Relaxed structures: Cu8Al3

The amount of Pb in Cu8Al3 was varied, by putting it in place of one Al atom (next to 1 Al and 11 Cu) in cells of 33 and 22 atoms. In each cell the atoms and the lattice relaxed.

Cu8Al3 (C2/m), relaxed in HSE06:
{"group": "C2/m", "cell": {"a": 8.449, "b": 3.484, "c": 9.704, "beta": 105.03}, "sites": [["Al", "2a", 0, 0, 0], ["Al", "4i", 0.0984, 0, 0.6413], ["Cu", "4i", 0.0469, 0.5, 0.8193], ["Cu", "4i", 0.1335, 0.5, 0.4541], ["Cu", "4i", 0.1768, 0, 0.2709], ["Cu", "4i", 0.2271, 0.5, 0.0908]]}

Pb substituting for Al (next to 1 Al and 11 Cu) in Cu8Al3 (C2/m), 11.1% Pb, relaxed in r2SCAN:
33
Lattice="4.2099 5.2645 -0.0253 -4.2099 5.2645 0.0253 -2.3911 0 9.3211" pbc="T T T"
Al -0.001 3.523 0.031
Al -0.001 7.006 0.031
Al -4.216 5.265 0.053
Cu 1.695 5.265 0.808
Cu -2.52 3.509 0.876
Cu -2.52 7.02 0.876
Cu -0.829 1.767 1.672
Cu -0.824 5.265 1.701
Cu -0.829 8.762 1.672
Cu 0.853 3.525 2.481
Cu -3.371 5.265 2.535
Cu 0.853 7.004 2.481
Al 2.504 5.265 3.224
Al -1.679 3.528 3.319
Al -1.679 7.001 3.319
Cu 0.034 1.817 4.112
Cu 0.034 8.712 4.112
Cu 0.07 5.265 4.217
Cu -2.503 1.826 5.035
Cu -2.503 8.703 5.035
Cu -2.359 5.265 5.07
Al -0.712 3.51 5.978
Pb -4.919 5.265 5.993
Al -0.712 7.019 5.978
Cu 0.899 5.265 6.818
Cu -3.161 3.44 6.861
Cu -3.161 7.089 6.861
Cu -1.576 5.265 7.644
Cu -1.569 1.802 7.746
Cu -1.569 8.727 7.746
Cu 0.126 3.518 8.485
Cu 0.126 7.011 8.485
Cu -4.055 5.265 8.586

Pb substituting for Al (next to 1 Al and 11 Cu) in Cu8Al3 (C2/m), 11.1% Pb, relaxed in PBEsol:
33
Lattice="4.1869 5.2837 -0.0212 -4.1869 5.2837 0.0212 -2.3693 0 9.2518" pbc="T T T"
Al -0.001 3.535 0.03
Al -4.192 5.284 0.047
Al -0.001 7.032 0.03
Cu 1.683 5.284 0.802
Cu -2.506 3.522 0.867
Cu -2.506 7.045 0.867
Cu -0.823 1.771 1.659
Cu -0.817 5.284 1.689
Cu -0.823 8.797 1.659
Cu 0.85 3.536 2.465
Cu -3.348 5.284 2.517
Cu 0.85 7.031 2.465
Al 2.49 5.284 3.201
Al -1.667 3.538 3.292
Al -1.667 7.029 3.292
Cu 0.038 1.82 4.087
Cu 0.038 8.747 4.087
Cu 0.073 5.284 4.188
Cu -2.484 1.829 4.998
Cu -2.339 5.284 5.032
Cu -2.484 8.739 4.998
Al -0.7 3.517 5.939
Pb -4.886 5.284 5.946
Al -0.7 7.051 5.939
Cu -3.138 3.457 6.807
Cu 0.898 5.284 6.766
Cu -3.138 7.111 6.807
Cu -1.561 5.284 7.586
Cu -1.554 1.806 7.687
Cu -1.554 8.762 7.687
Cu 0.134 3.531 8.424
Cu 0.134 7.037 8.424
Cu -4.022 5.284 8.519

Pb substituting for Al (next to 1 Al and 11 Cu) in Cu8Al3 (C2/m), 11.1% Pb, relaxed in HSE06:
33
Lattice="4.2626 5.2926 -0.0365 -4.2626 5.2926 0.0365 -2.4449 0 9.46" pbc="T T T"
Al -0.002 3.542 0.031
Al -0.002 7.043 0.031
Al -4.268 5.293 0.068
Cu 1.711 5.293 0.818
Cu -2.559 3.525 0.893
Cu -2.559 7.06 0.893
Cu -0.844 1.779 1.703
Cu -0.845 5.293 1.724
Cu -0.844 8.806 1.703
Cu 0.856 3.548 2.518
Cu 0.856 7.037 2.518
Cu -3.421 5.293 2.582
Al 2.53 5.293 3.266
Al -1.714 3.546 3.369
Al -1.714 7.039 3.369
Cu 0.02 1.83 4.179
Cu 0.02 8.756 4.179
Cu 0.051 5.293 4.277
Cu -2.541 1.832 5.115
Cu -2.41 5.293 5.143
Cu -2.541 8.753 5.115
Al -0.734 3.537 6.065
Pb -4.993 5.293 6.091
Al -0.734 7.048 6.065
Cu 0.906 5.293 6.908
Cu -3.22 3.461 6.96
Cu -3.22 7.125 6.96
Cu -1.61 5.293 7.759
Cu -1.605 1.813 7.855
Cu -1.605 8.772 7.855
Cu 0.113 3.54 8.606
Cu 0.113 7.045 8.606
Cu -4.127 5.293 8.713

Pb substituting for Al (next to 1 Al and 11 Cu) in Cu8Al3 (C2/m), 16.7% Pb, relaxed in r2SCAN:
22
Lattice="-4.1606 1.8108 0.0141 4.174 5.4636 -0.0253 -1.8204 -1.8076 -9.2086" pbc="T T T"
Al -1.822 1.818 -9.179
Al 2.331 3.659 -9.177
Cu -4.311 1.812 -8.356
Cu -0.159 3.654 -8.406
Cu -2.639 0.012 -7.552
Cu -2.611 3.643 -7.541
Cu -0.943 1.831 -6.774
Cu -0.961 5.468 -6.736
Al -3.449 1.847 -5.96
Al 0.682 3.645 -6.03
Cu -1.754 0.08 -5.151
Cu -1.726 3.57 -5.111
Cu -0.003 5.575 -4.316
Cu -0.102 1.759 -4.248
Al -2.51 1.816 -3.298
Pb 1.674 3.648 -3.316
Cu -0.779 0.082 -2.446
Cu -0.865 3.522 -2.385
Cu 0.808 1.754 -1.552
Cu 0.777 5.526 -1.602
Cu -1.689 1.791 -0.781
Cu 2.52 3.64 -0.731

Pb substituting for Al (next to 1 Al and 11 Cu) in Cu8Al3 (C2/m), 16.7% Pb, relaxed in PBEsol:
22
Lattice="-4.1428 1.8111 0.0126 4.1569 5.4662 -0.0242 -1.8157 -1.808 -9.1541" pbc="T T T"
Al -1.816 1.819 -9.127
Al 2.32 3.661 -9.124
Cu -0.161 3.655 -8.358
Cu -4.295 1.813 -8.309
Cu -2.629 0.012 -7.509
Cu -2.601 3.644 -7.496
Cu -0.94 1.832 -6.731
Cu -0.958 5.471 -6.694
Al 0.676 3.648 -5.996
Al -3.436 1.847 -5.927
Cu -1.746 0.078 -5.115
Cu -1.719 3.573 -5.076
Cu -0.003 5.575 -4.284
Cu -0.102 1.762 -4.219
Al -2.498 1.817 -3.272
Pb 1.664 3.65 -3.295
Cu -0.78 0.077 -2.434
Cu -0.864 3.53 -2.377
Cu 0.774 5.525 -1.597
Cu 0.801 1.758 -1.548
Cu -1.68 1.793 -0.779
Cu 2.511 3.641 -0.729

Pb substituting for Al (next to 1 Al and 11 Cu) in Cu8Al3 (C2/m), 16.7% Pb, relaxed in HSE06:
22
Lattice="-4.2555 1.7681 0.0278 4.2598 5.3128 -0.034 -1.8324 -1.764 -9.5495" pbc="T T T"
Al -1.828 1.768 -9.519
Al 2.419 3.551 -9.519
Cu -4.373 1.765 -8.651
Cu -0.13 3.551 -8.701
Cu -2.679 0.009 -7.823
Cu -2.665 3.542 -7.822
Cu -0.973 1.778 -7.032
Cu -0.99 5.317 -6.986
Al -3.54 1.801 -6.17
Al 0.695 3.535 -6.237
Cu -1.817 0.075 -5.344
Cu -1.774 3.477 -5.307
Cu -0.031 5.422 -4.473
Cu -0.111 1.707 -4.416
Al -2.561 1.771 -3.424
Pb 1.719 3.545 -3.445
Cu -0.767 0.092 -2.531
Cu -0.838 3.417 -2.47
Cu 0.872 1.703 -1.592
Cu 0.81 5.377 -1.645
Cu -1.703 1.739 -0.8
Cu 2.58 3.55 -0.788
